Relaxed structures: LaRhP

In LaRhP, every Rh atom was replaced by Pd or Pt. Each began in the structure of LaRhP, and the atoms and the lattice relaxed within its symmetry.

LaRhP (P-6m2), relaxed in PBEsol (our DFT code):
{"group": "P-6m2", "cell": {"a": 4.095, "c": 4.143}, "sites": [["La", "1a", 0, 0, 0], ["P", "1f", "2/3", "1/3", 0.5], ["Rh", "1d", "1/3", "2/3", 0.5]]}

LaRhP (P-6m2), relaxed in rev-vdW-DF2 (VASP):
{"group": "P-6m2", "cell": {"a": 4.135, "c": 4.149}, "sites": [["La", "1a", 0, 0, 0], ["P", "1f", "2/3", "1/3", 0.5], ["Rh", "1d", "1/3", "2/3", 0.5]]}

LaRhP (P-6m2), relaxed in TPSS (VASP):
{"group": "P-6m2", "cell": {"a": 4.145, "c": 4.143}, "sites": [["La", "1a", 0, 0, 0], ["P", "1f", "2/3", "1/3", 0.5], ["Rh", "1d", "1/3", "2/3", 0.5]]}

LaRhP (P-6m2), relaxed in r2SCAN-L (VASP):
{"group": "P-6m2", "cell": {"a": 4.151, "c": 4.176}, "sites": [["La", "1a", 0, 0, 0], ["P", "1f", "2/3", "1/3", 0.5], ["Rh", "1d", "1/3", "2/3", 0.5]]}

LaPdP (P-6m2), relaxed in PBEsol (our DFT code):
{"group": "P-6m2", "cell": {"a": 4.213, "c": 3.99}, "sites": [["La", "1a", 0, 0, 0], ["P", "1f", "2/3", "1/3", 0.5], ["Pd", "1d", "1/3", "2/3", 0.5]]}

LaPdP (P-6m2), relaxed in rev-vdW-DF2 (VASP):
{"group": "P-6m2", "cell": {"a": 4.257, "c": 4.0}, "sites": [["La", "1a", 0, 0, 0], ["P", "1f", "2/3", "1/3", 0.5], ["Pd", "1d", "1/3", "2/3", 0.5]]}

LaPdP (P-6m2), relaxed in TPSS (VASP):
{"group": "P-6m2", "cell": {"a": 4.269, "c": 3.995}, "sites": [["La", "1a", 0, 0, 0], ["P", "1f", "2/3", "1/3", 0.5], ["Pd", "1d", "1/3", "2/3", 0.5]]}

LaPdP (P-6m2), relaxed in r2SCAN-L (VASP):
{"group": "P-6m2", "cell": {"a": 4.278, "c": 4.017}, "sites": [["La", "1a", 0, 0, 0], ["P", "1f", "2/3", "1/3", 0.5], ["Pd", "1d", "1/3", "2/3", 0.5]]}

LaPtP (P-6m2), relaxed in PBEsol (our DFT code):
{"group": "P-6m2", "cell": {"a": 4.195, "c": 4.047}, "sites": [["La", "1a", 0, 0, 0], ["P", "1f", "2/3", "1/3", 0.5], ["Pt", "1d", "1/3", "2/3", 0.5]]}

LaPtP (P-6m2), relaxed in rev-vdW-DF2 (VASP):
{"group": "P-6m2", "cell": {"a": 4.239, "c": 4.052}, "sites": [["La", "1a", 0, 0, 0], ["P", "1f", "2/3", "1/3", 0.5], ["Pt", "1d", "1/3", "2/3", 0.5]]}

LaPtP (P-6m2), relaxed in TPSS (VASP):
{"group": "P-6m2", "cell": {"a": 4.246, "c": 4.05}, "sites": [["La", "1a", 0, 0, 0], ["P", "1f", "2/3", "1/3", 0.5], ["Pt", "1d", "1/3", "2/3", 0.5]]}

LaPtP (P-6m2), relaxed in r2SCAN-L (VASP):
{"group": "P-6m2", "cell": {"a": 4.257, "c": 4.071}, "sites": [["La", "1a", 0, 0, 0], ["P", "1f", "2/3", "1/3", 0.5], ["Pt", "1d", "1/3", "2/3", 0.5]]}
